Relaxed structures: Fe3Ni

A uniaxial stress strained Fe3Ni along [100]. Positive strain is tensile. Indices refer to the conventional cell of the ordered crystal (P2/m). On the cubic axes of the simpler crystal in which Fe and Ni aren't told apart, [100] is of the type <111>. The atoms and the rest of the lattice relaxed, so that the only stress is the imposed one.

Fe3Ni (P2/m), spin-polarized, relaxed in PBEsol (VASP):
{"group": "P2/m", "cell": {"a": 2.423, "b": 3.972, "c": 4.644, "beta": 99.89}, "sites": [["Fe", "1f", 0, 0.5, 0.5], ["Fe", "2m", 0.242, 0, 0.2532], ["Ni", "1e", 0.5, 0.5, 0]]}

Fe3Ni (P2/m), -1% uniaxial strain along [100], spin-polarized, relaxed in PBEsol (VASP):
{"group": "P2/m", "cell": {"a": 2.399, "b": 3.98, "c": 4.649, "beta": 99.75}, "sites": [["Fe", "1f", 0, 0.5, 0.5], ["Fe", "2m", 0.2415, 0, 0.2529], ["Ni", "1e", 0.5, 0.5, 0]]}

Fe3Ni (P2/m), +1% uniaxial strain along [100], spin-polarized, relaxed in PBEsol (VASP):
{"group": "P2/m", "cell": {"a": 2.447, "b": 3.964, "c": 4.638, "beta": 100.02}, "sites": [["Fe", "1f", 0, 0.5, 0.5], ["Fe", "2m", 0.2426, 0, 0.2534], ["Ni", "1e", 0.5, 0.5, 0]]}

Fe3Ni (P2/m), +2% uniaxial strain along [100], spin-polarized, relaxed in PBEsol (VASP):
{"group": "P2/m", "cell": {"a": 2.471, "b": 3.956, "c": 4.632, "beta": 100.15}, "sites": [["Fe", "1f", 0, 0.5, 0.5], ["Fe", "2m", 0.2431, 0, 0.2536], ["Ni", "1e", 0.5, 0.5, 0]]}

Fe3Ni (P2/m), +2% uniaxial strain along [100], other dimensions held, spin-polarized, relaxed in PBEsol (VASP):
{"group": "P2/m", "cell": {"a": 2.471, "b": 3.972, "c": 4.646, "beta": 100.08}, "sites": [["Fe", "1f", 0, 0.5, 0.5], ["Fe", "2m", 0.2431, 0, 0.2536], ["Ni", "1e", 0.5, 0.5, 0]]}
